Crystal record: NaAsTe2 (R-3m)

This crystal was built from NaAsSe2 (R-3m) by replacing Se by Te.

How was it computed?
Structure relaxed by PBEsol in the program VASP. Also run on that structure: the hybrid HSE06 (VASP). Relaxed separately: the machine-learned potential PET-OMat-S and r2SCAN (VASP).

Computing times, on virtual CPUs of a shared AMD EPYC server
Method | k-points | One run
PBEsol (VASP) | 8×8×8 | 18 s on 1 CPU
r2SCAN (VASP) | 8×8×8 | 79 s on 1 CPU
mBEEF (VASP) | 8×8×8 | 94 s on 1 CPU
r2SCANh (VASP) | 5×5×5 | 3.3 min on 4 CPUs
HSE06 (VASP) | 5×5×5 | 3.2 min on 4 CPUs
PET-OMat-S | n/a | under 1 s on 1 CPU
One run is the wall time to compute the 4-atom cell from scratch, at fixed geometry with those k-points, plus any analysis of its bands, orbitals and charges, which differs between methods.

Spin-orbit coupling is left out of the properties listed below, though the crystal holds Te.

Where are the atoms?
The crystal is trigonal (R-3m). Its primitive cell in POSCAR format:
NaAsTe2
1.0
-4.1514 0 0
2.0757 -3.5952 0
2.0757 1.1984 7.4943
Na As Te
1 1 2
Direct
0 0 0
0 0.5 0.5
0.4756 0.2378 0.7134
0.5244 0.7622 0.2866

Na has 6 Te at 3.22 Å.

What does the calculation predict?
Property | Method and value
Band gap (eV) | PBEsol gives 0.73, HSE06 gives 1.23, r2SCAN gives 0.99
Formation energy (eV/atom) | PBEsol gives −0.348, PET-OMat-S gives −0.351, r2SCAN gives −0.413
Volume per atom (Å³) | PBEsol gives 27.96, PET-OMat-S gives 29.27, r2SCAN gives 28.65
Bulk modulus (GPa) | PBEsol gives 36, PET-OMat-S gives 31
Harmonic-mean electron mass (m_e) | PBEsol gives 0.110, r2SCAN gives 0.133
Harmonic-mean hole mass (m_e) | PBEsol gives 0.36, r2SCAN gives 0.40
Shear modulus (GPa) | PBEsol gives 21, PET-OMat-S gives 16

In PBEsol the gap is indirect; the valence edge is mainly Te p; the conduction edge is mainly As p and Te s.

What is known of its stability?
At 0 K, PBEsol finds no imaginary vibration at the zone centre.